Relaxed structures: InSe

In InSe, a fraction x of the Se atoms was replaced by Te. Every composition used one cell of 12 atoms with 6 of these sites, and the atoms and the lattice relaxed.

InSe (Cm), relaxed in rVV10 (our DFT code):
{"group": "Cm", "cell": {"a": 7.13, "b": 4.116, "c": 8.683, "beta": 105.82}, "sites": [["In", "2a", 0.1107, 0, 0.3324], ["In", "2a", 0.4978, 0.5, 0.9929], ["Se", "2a", 0.2801, 0, 0.8394], ["Se", "2a", 0.495, 0, 0.4861]]}

InSe (Cm), relaxed in vdW-DF3-opt2 (Quantum ESPRESSO):
{"group": "Cm", "cell": {"a": 7.016, "b": 4.05, "c": 8.658, "beta": 105.63}, "sites": [["In", "2a", 0.11, 0, 0.3305], ["In", "2a", 0.4984, 0.5, 0.9948], ["Se", "2a", 0.2806, 0, 0.841], ["Se", "2a", 0.4946, 0, 0.4845]]}

InSe (Cm), relaxed in HSE06+D3 (VASP):
{"group": "Cm", "cell": {"a": 6.976, "b": 4.028, "c": 8.873, "beta": 105.28}, "sites": [["In", "2a", 0.0005, 0, 0.0003], ["In", "2a", 0.3911, 0.5, 0.6744], ["Se", "2a", 0.0089, 0.5, 0.5284], ["Se", "2a", 0.216, 0.5, 0.1461]]}

InSe (Cm), relaxed in vdW-DF-C09 (SIESTA):
{"group": "Cm", "cell": {"a": 7.009, "b": 4.046, "c": 8.608, "beta": 105.72}, "sites": [["In", "2a", 0.1103, 0, 0.331], ["In", "2a", 0.4982, 0.5, 0.9943], ["Se", "2a", 0.2793, 0, 0.8374], ["Se", "2a", 0.4959, 0, 0.4882]]}

In2TeSe (Cm), relaxed in r2SCAN+D3(BJ) (our DFT code):
{"group": "Cm", "cell": {"a": 7.221, "b": 12.493, "c": 9.055, "beta": 104.46}, "sites": [["In", "2a", 0.1774, 0.5, 0.0049], ["In", "2a", 0.2622, 0.5, 0.322], ["In", "4b", 0.1696, 0.1629, 0.0073], ["In", "4b", 0.2759, 0.1704, 0.3246], ["Se", "2a", 0.4622, 0.5, 0.8696], ["Se", "4b", 0.1485, 0.3337, 0.4612], ["Te", "2a", 0.1532, 0, 0.486], ["Te", "4b", 0.4539, 0.1679, 0.8418]]}

In2TeSe (Cm), relaxed in rVV10 (our DFT code):
{"group": "Cm", "cell": {"a": 7.382, "b": 12.765, "c": 8.97, "beta": 104.94}, "sites": [["In", "2a", 0.1759, 0.5, 0.9998], ["In", "2a", 0.2632, 0.5, 0.3267], ["In", "4b", 0.1684, 0.1626, 0.0024], ["In", "4b", 0.2774, 0.1703, 0.3293], ["Se", "2a", 0.4588, 0.5, 0.8598], ["Se", "4b", 0.1516, 0.3337, 0.4708], ["Te", "2a", 0.1553, 0, 0.4947], ["Te", "4b", 0.4514, 0.1682, 0.8331]]}

In2TeSe (Cm), relaxed in vdW-DF3-opt2 (Quantum ESPRESSO):
{"group": "Cm", "cell": {"a": 7.266, "b": 12.567, "c": 8.94, "beta": 104.83}, "sites": [["In", "2a", 0.1758, 0.5, 0.0013], ["In", "2a", 0.263, 0.5, 0.3248], ["In", "4b", 0.1687, 0.1627, 0.0042], ["In", "4b", 0.2773, 0.1703, 0.3278], ["Se", "2a", 0.4589, 0.5, 0.8614], ["Se", "4b", 0.1518, 0.3337, 0.4695], ["Te", "2a", 0.1557, 0, 0.4938], ["Te", "4b", 0.451, 0.1683, 0.8341]]}

In2TeSe (Cm), relaxed in HSE06+D3 (VASP):
{"group": "Cm", "cell": {"a": 7.228, "b": 12.51, "c": 9.161, "beta": 104.28}, "sites": [["In", "2a", 0.0706, 0.5, 0.6788], ["In", "2a", 0.1549, 0.5, 0.9926], ["In", "4b", 0.0587, 0.1701, 0.6776], ["In", "4b", 0.1634, 0.163, 0.9914], ["Se", "2a", 0.3695, 0, 0.1253], ["Se", "4b", 0.1871, 0.3335, 0.5444], ["Te", "2a", 0.1806, 0, 0.5179], ["Te", "4b", 0.3776, 0.3326, 0.1531]]}

In2TeSe (Cm), relaxed in vdW-DF-C09 (SIESTA):
{"group": "Cm", "cell": {"a": 7.249, "b": 12.531, "c": 8.901, "beta": 104.95}, "sites": [["In", "2a", 0.0705, 0.5, 0.6758], ["In", "2a", 0.1578, 0.5, 0.9998], ["In", "4b", 0.056, 0.1702, 0.6716], ["In", "4b", 0.1644, 0.1624, 0.9957], ["Se", "2a", 0.3759, 0, 0.1432], ["Se", "4b", 0.18, 0.3339, 0.5269], ["Te", "2a", 0.1774, 0, 0.504], ["Te", "4b", 0.3834, 0.3314, 0.1682]]}

InTe (Cm), relaxed in r2SCAN+D3(BJ) (our DFT code):
{"group": "Cm", "cell": {"a": 7.481, "b": 4.319, "c": 9.241, "beta": 105.64}, "sites": [["In", "2a", 0.0022, 0, 0.0064], ["In", "2a", 0.1062, 0, 0.3188], ["Te", "2a", 0.2842, 0, 0.8523], ["Te", "2a", 0.491, 0, 0.4733]]}

InTe (Cm), relaxed in rVV10 (our DFT code):
{"group": "Cm", "cell": {"a": 7.64, "b": 4.41, "c": 9.159, "beta": 106.12}, "sites": [["In", "2a", 0.0006, 0, 0.0015], ["In", "2a", 0.1078, 0, 0.3235], ["Te", "2a", 0.2812, 0, 0.8432], ["Te", "2a", 0.4941, 0, 0.4826]]}

InTe (Cm), relaxed in vdW-DF3-opt2 (Quantum ESPRESSO):
{"group": "Cm", "cell": {"a": 7.522, "b": 4.342, "c": 9.113, "beta": 105.95}, "sites": [["In", "2a", 0.001, 0, 0.0029], ["In", "2a", 0.1073, 0, 0.322], ["Te", "2a", 0.2814, 0, 0.8437], ["Te", "2a", 0.4939, 0, 0.4821]]}

InTe (Cm), relaxed in HSE06+D3 (VASP):
{"group": "Cm", "cell": {"a": 7.489, "b": 4.323, "c": 9.333, "beta": 105.55}, "sites": [["In", "2a", 0.0025, 0, 0.0077], ["In", "2a", 0.106, 0, 0.3175], ["Te", "2a", 0.2853, 0, 0.8566], ["Te", "2a", 0.4899, 0, 0.4689]]}

InTe (Cm), relaxed in vdW-DF-C09 (SIESTA):
{"group": "Cm", "cell": {"a": 7.498, "b": 4.329, "c": 9.084, "beta": 105.97}, "sites": [["In", "2a", 0.3925, 0.5, 0.678], ["In", "2a", 0.4992, 0.5, 0.997], ["Te", "2a", 0.0051, 0.5, 0.5158], ["Te", "2a", 0.2196, 0.5, 0.1584]]}
